Relaxed structures: Y2Sc2O

In Y2Sc2O at 8 GPa, every Y atom was replaced by Gd or Bi. Each began in the structure of Y2Sc2O, and the atoms and the lattice relaxed at 8 GPa within its symmetry.

Y2Sc2O (P4/mmm), at 8 GPa, relaxed in PBEsol (VASP):
{"group": "P4/mmm", "cell": {"a": 4.761, "c": 4.19}, "sites": [["O", "1b", 0, 0, 0.5], ["Sc", "1a", 0, 0, 0], ["Sc", "1c", 0.5, 0.5, 0], ["Y", "2e", 0, 0.5, 0.5]]}

Y2Sc2O (P4/mmm), at 8 GPa, relaxed in OFR2 (VASP):
{"group": "P4/mmm", "cell": {"a": 4.812, "c": 4.189}, "sites": [["O", "1b", 0, 0, 0.5], ["Sc", "1a", 0, 0, 0], ["Sc", "1c", 0.5, 0.5, 0], ["Y", "2e", 0, 0.5, 0.5]]}

Gd2Sc2O (P4/mmm), at 8 GPa, spin-polarized, relaxed in PBEsol (VASP):
{"group": "P4/mmm", "cell": {"a": 4.799, "c": 4.159}, "sites": [["Gd", "2e", 0, 0.5, 0.5], ["O", "1b", 0, 0, 0.5], ["Sc", "1a", 0, 0, 0], ["Sc", "1c", 0.5, 0.5, 0]]}

Gd2Sc2O (P4/mmm), at 8 GPa, spin-polarized, relaxed in r2SCAN (VASP):
{"group": "P4/mmm", "cell": {"a": 4.899, "c": 4.174}, "sites": [["Gd", "2e", 0, 0.5, 0.5], ["O", "1b", 0, 0, 0.5], ["Sc", "1a", 0, 0, 0], ["Sc", "1c", 0.5, 0.5, 0]]}

Bi2Sc2O (P4/mmm), at 8 GPa, relaxed in PBEsol (VASP):
{"group": "P4/mmm", "cell": {"a": 4.988, "c": 3.962}, "sites": [["Bi", "2e", 0, 0.5, 0.5], ["O", "1b", 0, 0, 0.5], ["Sc", "1a", 0, 0, 0], ["Sc", "1c", 0.5, 0.5, 0]]}

Bi2Sc2O (P4/mmm), at 8 GPa, relaxed in OFR2 (VASP):
{"group": "P4/mmm", "cell": {"a": 4.997, "c": 3.966}, "sites": [["Bi", "2e", 0, 0.5, 0.5], ["O", "1b", 0, 0, 0.5], ["Sc", "1a", 0, 0, 0], ["Sc", "1c", 0.5, 0.5, 0]]}

Bi2Sc2O (P4/mmm), at 8 GPa, relaxed in r2SCAN (VASP):
{"group": "P4/mmm", "cell": {"a": 5.041, "c": 3.987}, "sites": [["Bi", "2e", 0, 0.5, 0.5], ["O", "1b", 0, 0, 0.5], ["Sc", "1a", 0, 0, 0], ["Sc", "1c", 0.5, 0.5, 0]]}
